Relaxed structures: PuAl3

Biaxial strain was applied to PuAl3 in the (001) plane. Positive strain is tensile. The atoms and the rest of the lattice relaxed, so that the only stress is the imposed one.

PuAl3 (Pm-3m), spin-polarized, relaxed in PBEsol:
{"group": "Pm-3m", "cell": {"a": 4.208}, "sites": [["Al", "3c", 0, 0.5, 0.5], ["Pu", "1a", 0, 0, 0]]}

PuAl3 (Pm-3m), spin-polarized, relaxed in rVV10:
{"group": "Pm-3m", "cell": {"a": 4.263}, "sites": [["Al", "3c", 0, 0.5, 0.5], ["Pu", "1a", 0, 0, 0]]}

PuAl3 (Pm-3m), spin-polarized, relaxed in r2SCAN:
{"group": "Pm-3m", "cell": {"a": 4.244}, "sites": [["Al", "3c", 0, 0.5, 0.5], ["Pu", "1a", 0, 0, 0]]}

PuAl3 (Pm-3m), +1.5% biaxial strain in the (001) plane, spin-polarized, relaxed in PBEsol:
{"group": "P4/mmm", "cell": {"a": 4.271, "c": 4.171}, "sites": [["Al", "1c", 0.5, 0.5, 0], ["Al", "2e", 0, 0.5, 0.5], ["Pu", "1a", 0, 0, 0]]}

PuAl3 (Pm-3m), +1.5% biaxial strain in the (001) plane, spin-polarized, relaxed in rVV10:
{"group": "P4/mmm", "cell": {"a": 4.327, "c": 4.225}, "sites": [["Al", "1c", 0.5, 0.5, 0], ["Al", "2e", 0, 0.5, 0.5], ["Pu", "1a", 0, 0, 0]]}

PuAl3 (Pm-3m), +1.5% biaxial strain in the (001) plane, spin-polarized, relaxed in r2SCAN:
{"group": "P4/mmm", "cell": {"a": 4.308, "c": 4.2}, "sites": [["Al", "1c", 0.5, 0.5, 0], ["Al", "2e", 0, 0.5, 0.5], ["Pu", "1a", 0, 0, 0]]}

PuAl3 (Pm-3m), +3% biaxial strain in the (001) plane, spin-polarized, relaxed in PBEsol:
{"group": "P4/mmm", "cell": {"a": 4.334, "c": 4.13}, "sites": [["Al", "1c", 0.5, 0.5, 0], ["Al", "2e", 0, 0.5, 0.5], ["Pu", "1a", 0, 0, 0]]}

PuAl3 (Pm-3m), +3% biaxial strain in the (001) plane, spin-polarized, relaxed in rVV10:
{"group": "P4/mmm", "cell": {"a": 4.391, "c": 4.184}, "sites": [["Al", "1c", 0.5, 0.5, 0], ["Al", "2e", 0, 0.5, 0.5], ["Pu", "1a", 0, 0, 0]]}

PuAl3 (Pm-3m), +3% biaxial strain in the (001) plane, spin-polarized, relaxed in r2SCAN:
{"group": "P4/mmm", "cell": {"a": 4.371, "c": 4.146}, "sites": [["Al", "1c", 0.5, 0.5, 0], ["Al", "2e", 0, 0.5, 0.5], ["Pu", "1a", 0, 0, 0]]}

PuAl3 (Pm-3m), +4.5% biaxial strain in the (001) plane, spin-polarized, relaxed in PBEsol:
{"group": "P4/mmm", "cell": {"a": 4.397, "c": 4.085}, "sites": [["Al", "1c", 0.5, 0.5, 0], ["Al", "2e", 0, 0.5, 0.5], ["Pu", "1a", 0, 0, 0]]}

PuAl3 (Pm-3m), +4.5% biaxial strain in the (001) plane, spin-polarized, relaxed in rVV10:
{"group": "P4/mmm", "cell": {"a": 4.455, "c": 4.138}, "sites": [["Al", "1c", 0.5, 0.5, 0], ["Al", "2e", 0, 0.5, 0.5], ["Pu", "1a", 0, 0, 0]]}

PuAl3 (Pm-3m), +4.5% biaxial strain in the (001) plane, other dimensions held, spin-polarized, relaxed in PBEsol:
{"group": "P4/mmm", "cell": {"a": 4.397, "c": 4.208}, "sites": [["Al", "1c", 0.5, 0.5, 0], ["Al", "2e", 0, 0.5, 0.5], ["Pu", "1a", 0, 0, 0]]}

PuAl3 (Pm-3m), +4.5% biaxial strain in the (001) plane, other dimensions held, spin-polarized, relaxed in rVV10:
{"group": "P4/mmm", "cell": {"a": 4.455, "c": 4.263}, "sites": [["Al", "1c", 0.5, 0.5, 0], ["Al", "2e", 0, 0.5, 0.5], ["Pu", "1a", 0, 0, 0]]}
